In3B3AlAs7 (R3m)

This crystal was derived from In3Ga3AlSb7 (R3m; itself made from InSb by substitution) by replacing Sb by As, then replacing Ga by B.

Structure relaxed by PBEsol in a DFT program. Relaxed separately: the machine-learned potential MACE-MPA-0 and r2SCAN.

Computing times, on virtual CPUs of a shared Intel Xeon server
Method | k-points | One run
PBEsol | 8×8×8 | 3.5 min on 2 CPUs
r2SCAN | 8×8×8 | 2.9 min on 2 CPUs
HISS | 4×4×4 | 2.3 min on 4 CPUs
HSE06 | 4×4×4 | 2.5 min on 4 CPUs
MACE-MPA-0 | n/a | under 1 s on 1 CPU
One run is the wall time to compute the 14-atom cell from scratch, at fixed geometry with those k-points, plus any analysis of its bands, orbitals and charges, which differs between methods.

A review of the runs doubts the band gap from HSE06, as the k-mesh, or the interpolation on it, may be too coarse. A review of the runs doubts the band gap from HSE06, as the smearing may have much effect on the result.

The crystal is trigonal, R3m (No. 160, hexagonal axes), with a = 3.847 Å, c = 68.211 Å. Its sites are Al 3a (0, 0, 0.9943); B 3a (0, 0, 0.2826), 3a (0, 0, 0.5767), 3a (0, 0, 0.4264); In 3a (0, 0, 0.8625), 3a (0, 0, 0.1404), 3a (0, 0, 0.7123); As 3a (0, 0, 0.9582), 3a (0, 0, 0.2525), 3a (0, 0, 0.5467), 3a (0, 0, 0.8248), 3a (0, 0, 0.1020), 3a (0, 0, 0.3964), 3a (0, 0, 0.6743). Al has 4 As at 2.40 to 2.46 Å; In has 4 As at 2.52 to 2.62 Å; B has 4 As at 2.05 to 2.31 Å.

At 0 K, MACE-MPA-0 finds no imaginary vibration in a supercell of 56 atoms. In PBEsol it is unstable against its elements.

Property | Method and value
Formation energy (eV/atom) | PBEsol gives 0.168, MACE-MPA-0 gives 0.156, r2SCAN gives 0.042
Volume per atom (Å³) | PBEsol gives 20.82, MACE-MPA-0 gives 21.94, r2SCAN gives 21.14
Bulk modulus (GPa) | MACE-MPA-0 gives 65

It has no band gap in PBEsol.